Relaxed structures: MgFeO3

Biaxial strain was applied to MgFeO3 in the (0001) plane. Positive strain is tensile. Indices refer to the conventional cell of the ordered crystal (R-3). The atoms and the rest of the lattice relaxed, so that the only stress is the imposed one.

MgFeO3 (R-3), -2% biaxial strain in the (0001) plane, spin-polarized, relaxed in PBE (Quantum ESPRESSO):
{"group": "R-3", "cell": {"a": 4.855, "c": 13.957}, "sites": [["Fe", "6c", 0, 0, 0.3401], ["Mg", "6c", 0, 0, 0.1424], ["O", "18f", 0.0148, 0.3742, 0.9232]]}

MgFeO3 (R-3), -1% biaxial strain in the (0001) plane, spin-polarized, relaxed in PBE (Quantum ESPRESSO):
{"group": "R-3", "cell": {"a": 4.904, "c": 13.849}, "sites": [["Fe", "6c", 0, 0, 0.3403], ["Mg", "6c", 0, 0, 0.1412], ["O", "18f", 0.0154, 0.3755, 0.9233]]}

MgFeO3 (R-3), +1% biaxial strain in the (0001) plane, spin-polarized, relaxed in PBE (Quantum ESPRESSO):
{"group": "R-3", "cell": {"a": 5.004, "c": 13.631}, "sites": [["Fe", "6c", 0, 0, 0.3407], ["Mg", "6c", 0, 0, 0.1391], ["O", "18f", 0.0168, 0.639, 0.9234]]}

MgFeO3 (R-3), +2% biaxial strain in the (0001) plane, spin-polarized, relaxed in PBE (Quantum ESPRESSO):
{"group": "R-3", "cell": {"a": 5.053, "c": 13.528}, "sites": [["Fe", "6c", 0, 0, 0.341], ["Mg", "6c", 0, 0, 0.1381], ["O", "18f", 0.0176, 0.6388, 0.9235]]}

MgFeO3 (R-3), +2% biaxial strain in the (0001) plane, other dimensions held, spin-polarized, relaxed in PBE (Quantum ESPRESSO):
{"group": "R-3", "cell": {"a": 5.053, "c": 13.737}, "sites": [["Fe", "6c", 0, 0, 0.3404], ["Mg", "6c", 0, 0, 0.1384], ["O", "18f", 0.0174, 0.6385, 0.9239]]}
